Relaxed structures: V2WMoS8

Biaxial strain was applied to V2WMoS8 in the (010) plane. Positive strain is tensile. Indices refer to the conventional cell of the ordered crystal (Pmm2). The atoms and the rest of the lattice relaxed, so that the only stress is the imposed one.

V2WMoS8 (Pmm2), -0.75% biaxial strain in the (010) plane, relaxed in PBE+D3(BJ) (GPAW):
{"group": "Pmm2", "cell": {"a": 3.122, "b": 11.805, "c": 5.419}, "sites": [["Mo", "1b", 0, 0.5, 0.8349], ["S", "2g", 0, 0.1303, 0.8389], ["S", "2g", 0, 0.372, 0.1746], ["S", "2h", 0.5, 0.1292, 0.3253], ["S", "2h", 0.5, 0.3696, 0.6613], ["V", "1a", 0, 0, 0.1699], ["V", "1d", 0.5, 0.5, 0.333], ["W", "1c", 0.5, 0, 0.6621]]}

V2WMoS8 (Pmm2), +0.75% biaxial strain in the (010) plane, relaxed in PBE+D3(BJ) (GPAW):
{"group": "Pmm2", "cell": {"a": 3.169, "b": 11.73, "c": 5.501}, "sites": [["Mo", "1b", 0, 0.5, 0.8351], ["S", "2g", 0, 0.1298, 0.8384], ["S", "2g", 0, 0.3726, 0.1741], ["S", "2h", 0.5, 0.1285, 0.326], ["S", "2h", 0.5, 0.3704, 0.6616], ["V", "1a", 0, 0, 0.1697], ["V", "1d", 0.5, 0.5, 0.3325], ["W", "1c", 0.5, 0, 0.6625]]}

V2WMoS8 (Pmm2), +1.5% biaxial strain in the (010) plane, relaxed in PBE+D3(BJ) (GPAW):
{"group": "Pmm2", "cell": {"a": 3.193, "b": 11.686, "c": 5.542}, "sites": [["Mo", "1b", 0, 0.5, 0.8345], ["S", "2g", 0, 0.1296, 0.8387], ["S", "2g", 0, 0.3728, 0.1733], ["S", "2h", 0.5, 0.1281, 0.327], ["S", "2h", 0.5, 0.3707, 0.661], ["V", "1a", 0, 0, 0.17], ["V", "1d", 0.5, 0.5, 0.3318], ["W", "1c", 0.5, 0, 0.6635]]}

V2WMoS8 (Pmm2), +1.5% biaxial strain in the (010) plane, other dimensions held, relaxed in PBE+D3(BJ) (GPAW):
{"group": "Pmm2", "cell": {"a": 3.193, "b": 11.773, "c": 5.542}, "sites": [["Mo", "1b", 0, 0.5, 0.8345], ["S", "2g", 0, 0.1288, 0.8386], ["S", "2g", 0, 0.3736, 0.1733], ["S", "2h", 0.5, 0.1274, 0.3271], ["S", "2h", 0.5, 0.3715, 0.6611], ["V", "1a", 0, 0, 0.1701], ["V", "1d", 0.5, 0.5, 0.3318], ["W", "1c", 0.5, 0, 0.6634]]}
